Relaxed structures: K2SrThSe4

In K2SrThSe4, one Se atom in 16 (next to 3 K, 2 Sr and 1 Th) was replaced by Cl or As. All runs used one cell of 32 atoms, in which the atoms and the lattice relaxed.

K2SrThSe4 (P2/m), relaxed in r2SCAN:
{"group": "P2/m", "cell": {"a": 7.667, "b": 4.421, "c": 8.015, "beta": 108.33}, "sites": [["K", "1a", 0, 0, 0], ["K", "1e", 0.5, 0.5, 0], ["Se", "2m", 0.2585, 0, 0.7137], ["Se", "2n", 0.2782, 0.5, 0.2882], ["Sr", "1f", 0, 0.5, 0.5], ["Th", "1g", 0.5, 0, 0.5]]}

Cl substituting for Se (next to 3 K, 2 Sr and 1 Th) in K2SrThSe4 (P2/m), 1 in 16, spin-polarized, relaxed in r2SCAN:
32
Lattice="5.1409 0 7.5969 -7.6742 8.7698 0.0122 -7.6742 -8.7698 0.0122" pbc="T T T"
K -7.682 -4.392 0.02
K -3.832 -2.193 0.03
K -3.832 2.193 0.03
K -7.682 4.392 0.02
K -7.747 0 0.066
Se -6.302 -6.612 2.201
Se -2.717 -4.403 2.173
Se -6.288 -2.193 2.182
Se -10.339 0 2.156
Se -2.688 0 2.178
Se -6.288 2.193 2.182
Se -2.717 4.403 2.173
Se -6.302 6.612 2.201
Th -12.659 0 3.733
Th -5.106 -4.397 3.818
Sr -8.921 -2.208 3.844
Sr -1.299 -2.229 3.763
Th -5.106 0 3.823
Sr -8.921 2.208 3.844
Sr -1.299 2.229 3.763
Th -5.106 4.397 3.818
Se -3.939 -6.62 5.445
Se -3.897 -2.192 5.446
Cl 0.154 0 5.374
Se -3.897 2.192 5.446
Se -3.939 6.62 5.445
Se -7.506 -4.437 5.461
Se -7.495 0 5.459
Se -7.506 4.437 5.461
K -6.38 -2.211 7.599
K -10.191 0 7.617
K -6.38 2.211 7.599

Cl substituting for Se (next to 3 K, 2 Sr and 1 Th) in K2SrThSe4 (P2/m), 1 in 16, spin-polarized, relaxed in PBEsol:
32
Lattice="5.0728 0 7.5197 -7.5779 8.6666 0.0157 -7.5779 -8.6666 0.0157" pbc="T T T"
K -7.586 -4.34 0.023
K -3.783 -2.17 0.033
K -3.783 2.17 0.033
K -7.586 4.34 0.023
K -7.659 0 0.075
Se -2.681 -4.35 2.149
Se -10.211 0 2.141
Se -2.681 4.35 2.149
Se -6.222 -6.53 2.182
Se -6.212 -2.167 2.163
Se -2.653 0 2.152
Se -6.212 2.167 2.163
Se -6.222 6.53 2.182
Sr -1.282 -2.203 3.728
Th -12.515 0 3.711
Sr -1.282 2.203 3.728
Th -5.044 -4.34 3.783
Sr -8.813 -2.181 3.81
Th -5.044 0 3.786
Sr -8.813 2.181 3.81
Th -5.044 4.34 3.783
Cl 0.164 0 5.306
Se -3.894 -6.539 5.392
Se -7.417 -4.381 5.415
Se -3.849 -2.166 5.393
Se -7.406 0 5.412
Se -3.849 2.166 5.393
Se -7.417 4.381 5.415
Se -3.894 6.539 5.392
K -6.302 -2.182 7.528
K -10.066 0 7.547
K -6.302 2.182 7.528

As substituting for Se (next to 3 K, 2 Sr and 1 Th) in K2SrThSe4 (P2/m), 1 in 16, spin-polarized, relaxed in r2SCAN:
32
Lattice="5.1898 0 7.6632 -7.6996 8.8035 -0.0197 -7.6996 -8.8035 -0.0197" pbc="T T T"
K -3.822 -2.211 0.031
K -7.706 0 -0.012
K -3.822 2.211 0.031
Se -10.356 0 2.144
Se -6.28 -6.603 2.187
Se -2.709 -4.409 2.187
Se -6.281 -2.211 2.206
Se -2.738 0 2.177
Se -6.281 2.211 2.206
Se -2.709 4.409 2.187
Se -6.28 6.603 2.187
Th -5.11 -4.413 3.814
Sr -8.948 -2.212 3.81
Sr -1.287 -2.183 3.783
Th -12.758 0 3.759
Th -5.12 0 3.816
Sr -8.948 2.212 3.81
Sr -1.287 2.183 3.783
Th -5.11 4.413 3.814
Se -3.922 -6.597 5.427
Se -7.515 -4.458 5.44
Se -3.947 -2.207 5.423
Se -7.513 0 5.447
Se -3.947 2.207 5.423
Se -7.515 4.458 5.44
Se -3.922 6.597 5.427
As 0.233 0 5.509
K -2.505 -4.381 7.638
K -6.363 -2.209 7.627
K -6.363 2.209 7.627
K -2.505 4.381 7.638
K 5.174 0 7.66

As substituting for Se (next to 3 K, 2 Sr and 1 Th) in K2SrThSe4 (P2/m), 1 in 16, spin-polarized, relaxed in PBEsol:
32
Lattice="5.1277 0 7.5867 -7.6097 8.6971 -0.018 -7.6097 -8.6971 -0.018" pbc="T T T"
K -3.779 -2.181 0.03
K -7.607 0 -0.016
K -3.779 2.181 0.03
Se -10.227 0 2.121
Se -6.207 -6.522 2.167
Se -2.673 -4.355 2.164
Se -6.208 -2.185 2.19
Se -2.706 0 2.152
Se -6.208 2.185 2.19
Se -2.673 4.355 2.164
Se -6.207 6.522 2.167
Sr -1.272 -2.154 3.747
Th -12.61 0 3.722
Sr -1.272 2.154 3.747
Th -5.051 -4.36 3.778
Sr -8.844 -2.185 3.775
Th -5.061 0 3.781
Sr -8.844 2.185 3.775
Th -5.051 4.36 3.778
Se -3.879 -6.519 5.373
Se -7.434 -4.409 5.393
Se -3.903 -2.181 5.369
Se -7.432 0 5.4
As 0.228 0 5.445
Se -3.903 2.181 5.369
Se -7.434 4.409 5.393
Se -3.879 6.519 5.373
K -2.478 -4.327 7.564
K -6.289 -2.183 7.554
K 5.11 0 7.584
K -6.289 2.183 7.554
K -2.478 4.327 7.564

As substituting for Se (next to 3 K, 2 Sr and 1 Th) in K2SrThSe4 (P2/m), 1 in 16, spin-polarized, relaxed in HSE06:
32
Lattice="5.1931 0 7.7051 -7.6972 8.7872 -0.0247 -7.6972 -8.7872 -0.0247" pbc="T T T"
K -3.818 -2.208 0.032
K -7.697 0 -0.02
K -3.818 2.208 0.032
Se -6.271 -6.593 2.208
Se -2.714 -4.402 2.207
Se -6.273 -2.208 2.226
Se -10.356 0 2.16
Se -2.741 0 2.197
Se -6.273 2.208 2.226
Se -2.714 4.402 2.207
Se -6.271 6.593 2.208
Th -5.107 -4.405 3.83
Sr -8.943 -2.209 3.823
Sr -1.287 -2.179 3.799
Th -12.75 0 3.769
Th -5.117 0 3.832
Sr -8.943 2.209 3.823
Sr -1.287 2.179 3.799
Th -5.107 4.405 3.83
Se -3.924 -6.586 5.438
Se -7.504 -4.452 5.45
Se -3.949 -2.203 5.434
Se -3.949 2.203 5.434
Se -7.504 4.452 5.45
Se -3.924 6.586 5.438
Se -7.503 0 5.458
As 0.241 0 5.537
K -2.497 -4.371 7.672
K -6.356 -2.205 7.662
K 5.178 0 7.699
K -6.356 2.205 7.662
K -2.497 4.371 7.672
